Y2Al5In (I4/mmm)

This crystal was built from YAl3 (Pm-3m) by replacing 16.7% of the Al by In in an ordered pattern.

How was it computed?
We optimised the atoms and lattice with plane-wave PBE, keeping the symmetry. For comparison we relaxed it with the machine-learned potential PET-MAD-S 1.6 and r2SCAN.

Computing times, on virtual CPUs of a shared Intel Xeon (Granite Rapids) server
Method | k-points | One run
PBE | 8×8×8 | 47 s on 1 CPU
r2SCAN | 8×8×8 | 24 s on 1 CPU
PET-MAD-S 1.6 | n/a | under 1 s on 1 CPU
One run is the wall time to compute the 8-atom cell from scratch, at fixed geometry with those k-points, plus any analysis of its bands, orbitals and charges, which differs between methods.

The density of states is a broadened average over interpolated bands, and can be 20% or more from the value at the Fermi level itself.

Where are the atoms?
data_Y2Al5In
_symmetry_space_group_name_H-M 'I4/mmm'
_symmetry_Int_Tables_number 139
_cell_length_a 6.147
_cell_length_b 6.147
_cell_length_c 8.59
_cell_angle_alpha 90
_cell_angle_beta 90
_cell_angle_gamma 90
loop_
_atom_site_label
_atom_site_fract_x
_atom_site_fract_y
_atom_site_fract_z
In1 0 0 0.5
Al1 0 0 0
Al2 0.25 0.25 0.25
Y1 0 0.5 0

What does the calculation predict?
Property | PBE | PET-MAD-S 1.6 | r2SCAN
Formation energy (eV/atom) | −0.396 | −0.428 | −0.434
Volume per atom (Å³) | 20.28 | 20.05 | 20.01
Bulk modulus (GPa) | 71 | 68 | 77
Density of states within 0.4 eV of E_F (states/eV per atom) | 0.36 | n/a | 0.31
Shear modulus (GPa) | 56 | 53 | 66
Debye temperature from elasticity (K) | 430 | 419 | 466

It has no band gap in PBE, and the states at the Fermi level are mainly Al p and Y d.

What is known of its stability?
At 0 K, PBE finds no imaginary vibration at the zone centre. Its PBE energy of mixing from YAl3 and YIn3 in the Pm-3m structure is +33 meV/atom.